Relaxed structures: HfO2

In HfO2, one Hf atom in 8 was replaced by Rh or Ce. All runs used one cell of 24 atoms, in which the atoms and the lattice relaxed.

Rh substituting for Hf in HfO2 (P21/c), 1 in 8, spin-polarized, relaxed in HSE06:
24
Lattice="4.3024 -0.0463 5.307 -5.172 5.1578 -0.0444 -5.0582 -5.0459 -0.0438" pbc="T T T"
O -4.849 -1.15 0.075
O -4.932 4.023 0.108
O -3.024 1.65 0.681
O -3.07 -3.548 0.779
Hf -6.372 -2.328 1.001
Hf -6.449 2.838 1.059
Hf -4.176 0.241 1.494
Rh 1.032 0.093 1.771
O -7.653 -0.883 1.859
O -2.526 -0.942 1.904
O -0.59 1.235 2.407
O -5.733 1.338 2.401
O -5.325 -1.272 2.713
O -0.111 -1.32 2.758
O -3.385 0.976 3.338
O 1.708 0.925 3.398
Hf -1.705 -0.164 3.705
Hf -6.826 -0.123 3.72
Hf 0.533 -2.809 4.182
Hf 0.488 2.398 4.163
O -2.932 -1.53 4.533
O -2.983 3.491 4.562
O -1.17 -3.676 4.935
O -1.083 1.322 5.082

Rh substituting for Hf in HfO2 (P21/c), 1 in 8, spin-polarized, relaxed in PBEsol:
24
Lattice="4.2722 -0.0484 5.2705 -5.1521 5.1651 -0.0326 -5.035 -5.0493 -0.0315" pbc="T T T"
O -4.812 -1.149 0.069
O -4.901 4.029 0.11
O -3.029 1.69 0.716
O -3.067 -3.515 0.806
Hf -6.333 -2.32 1.012
Hf -6.425 2.852 1.067
Hf -4.177 0.257 1.489
O -7.592 -0.86 1.834
Rh 1.018 0.091 1.765
O -2.508 -0.908 1.863
O -5.733 1.35 2.413
O -0.608 1.25 2.414
O -5.291 -1.268 2.701
O -0.107 -1.331 2.732
O -3.397 0.947 3.358
O 1.679 0.902 3.422
Hf -1.699 -0.172 3.69
Hf -6.798 -0.128 3.717
Hf 0.462 2.391 4.14
Hf 0.511 -2.826 4.158
O -2.918 -1.557 4.484
O -2.967 3.466 4.511
O -1.184 -3.692 4.928
O -1.103 1.31 5.078

Rh substituting for Hf in HfO2 (P21/c), 1 in 8, spin-polarized, relaxed in r2SCAN:
24
Lattice="4.2968 -0.0445 5.3079 -5.167 5.1657 -0.041 -5.0556 -5.0559 -0.0423" pbc="T T T"
O -4.839 -1.154 0.075
O -4.923 4.021 0.103
O -3.027 1.665 0.697
O -3.065 -3.533 0.784
Hf -6.362 -2.334 1.006
Hf -6.445 2.846 1.063
Hf -4.181 0.245 1.491
Rh 1.03 0.094 1.77
O -7.628 -0.884 1.853
O -2.521 -0.93 1.891
O -0.608 1.248 2.419
O -5.741 1.341 2.404
O -5.309 -1.273 2.715
O -0.114 -1.329 2.759
O 1.704 0.924 3.419
O -3.394 0.967 3.353
Hf -1.707 -0.166 3.71
Hf -6.817 -0.127 3.725
Hf 0.527 -2.815 4.18
Hf 0.48 2.4 4.165
O -2.93 -1.541 4.524
O -2.978 3.491 4.551
O -1.171 -3.691 4.945
O -1.092 1.319 5.09

Rh substituting for Hf in HfO2 (P21/c), 1 in 8, spin-polarized, relaxed in HSE12s:
24
Lattice="4.2903 -0.0456 5.2861 -5.1565 5.1368 -0.0444 -5.0461 -5.0284 -0.0424" pbc="T T T"
O -4.84 -1.148 0.074
O -4.916 4.007 0.109
O -3.011 1.636 0.671
O -3.057 -3.54 0.769
Hf -6.36 -2.321 1
Hf -6.437 2.816 1.054
Hf -4.164 0.235 1.49
Rh 1.024 0.09 1.759
O -7.646 -0.882 1.857
O -2.523 -0.946 1.904
O -0.583 1.227 2.398
O -5.715 1.329 2.397
O -5.316 -1.268 2.701
O -0.111 -1.313 2.746
O -3.37 0.979 3.318
O 1.704 0.925 3.371
Hf -1.7 -0.163 3.69
Hf -6.81 -0.12 3.706
Hf 0.489 2.392 4.148
Hf 0.534 -2.795 4.171
O -2.926 -1.522 4.522
O -2.975 3.482 4.549
O -1.164 -3.664 4.924
O -1.075 1.318 5.065

Ce substituting for Hf in HfO2 (P21/c), 1 in 8, relaxed in HSE06:
24
Lattice="4.3233 0.0087 5.2924 -5.1732 5.1924 -0.0088 -5.2003 -5.2191 -0.0041" pbc="T T T"
O -5.012 3.853 0.044
O -4.972 -1.287 0.119
O -3.056 -3.455 0.733
O -3.07 1.706 0.795
Hf -6.511 -2.438 1.079
Hf -6.551 2.795 1.072
Hf -4.275 0.196 1.53
Ce 0.955 0.166 1.547
O -7.632 -0.969 1.911
O -2.545 -0.897 1.857
O -5.846 1.304 2.479
O -0.706 1.37 2.572
O -5.314 -1.35 2.765
O -0.278 -1.386 2.79
O -3.519 0.896 3.425
O 1.761 0.958 3.47
Hf -6.916 -0.25 3.741
Hf -1.822 -0.222 3.758
Hf 0.476 -2.801 4.166
Hf 0.489 2.377 4.199
O -3.013 3.544 4.48
O -3.035 -1.657 4.554
O -1.121 -3.908 5.106
O -1.088 1.238 5.162

Ce substituting for Hf in HfO2 (P21/c), 1 in 8, relaxed in PBEsol:
24
Lattice="4.2994 0.0061 5.2539 -5.1516 5.2032 -0.0055 -5.1723 -5.2238 -0.0008" pbc="T T T"
O -4.979 3.86 0.03
O -4.932 -1.276 0.105
O -3.075 -3.399 0.773
O -3.081 1.756 0.839
Hf -6.465 -2.434 1.079
Hf -6.516 2.809 1.067
Hf -4.262 0.206 1.52
Ce 0.939 0.165 1.542
O -7.545 -0.903 1.848
O -2.509 -0.85 1.803
O -5.83 1.317 2.48
O -0.725 1.379 2.572
O -5.27 -1.362 2.734
O -0.278 -1.399 2.76
O -3.531 0.852 3.45
O 1.731 0.915 3.497
Hf -6.872 -0.254 3.718
Hf -1.811 -0.232 3.737
Hf 0.463 -2.817 4.136
Hf 0.474 2.371 4.171
O -2.981 3.508 4.4
O -2.999 -1.705 4.484
O -1.137 -3.916 5.081
O -1.104 1.236 5.143

Ce substituting for Hf in HfO2 (P21/c), 1 in 8, relaxed in r2SCAN:
24
Lattice="4.3238 0.0094 5.2963 -5.1679 5.2031 -0.0129 -5.1955 -5.2305 -0.0091" pbc="T T T"
O -5.006 3.854 0.031
O -4.959 -1.287 0.113
O -3.066 -3.431 0.746
O -3.078 1.728 0.812
Hf -6.498 -2.447 1.074
Hf -6.542 2.801 1.069
Hf -4.272 0.197 1.523
Ce 0.952 0.161 1.547
O -2.527 -0.877 1.835
O -7.59 -0.95 1.885
O -5.845 1.308 2.474
O -0.72 1.38 2.58
O -5.288 -1.357 2.759
O -0.278 -1.397 2.791
O -3.525 0.88 3.443
O 1.758 0.948 3.496
Hf -6.899 -0.255 3.735
Hf -1.818 -0.225 3.76
Hf 0.477 -2.809 4.165
Hf 0.489 2.38 4.198
O -3.022 -1.675 4.537
O -2.999 3.537 4.453
O -1.127 -3.916 5.101
O -1.092 1.237 5.164

Ce substituting for Hf in HfO2 (P21/c), 1 in 8, relaxed in HSE12s:
24
Lattice="4.3148 0.0092 5.2793 -5.159 5.1732 -0.0115 -5.1883 -5.2021 -0.006" pbc="T T T"
O -5 3.838 0.041
O -4.962 -1.285 0.115
O -3.045 -3.45 0.725
O -3.059 1.694 0.786
Hf -6.498 -2.433 1.074
Hf -6.533 2.78 1.066
Hf -4.262 0.19 1.525
Ce 0.953 0.166 1.536
O -7.619 -0.974 1.909
O -2.54 -0.9 1.857
O -5.829 1.296 2.471
O -0.7 1.361 2.565
O -0.277 -1.38 2.78
O -5.303 -1.347 2.753
O -3.506 0.896 3.408
O 1.761 0.96 3.455
Hf -6.901 -0.247 3.726
Hf -1.815 -0.218 3.745
Hf 0.477 -2.786 4.155
Hf 0.492 2.372 4.187
O -3.029 -1.645 4.548
O -3.004 3.535 4.473
O -1.112 -3.895 5.094
O -1.08 1.234 5.149
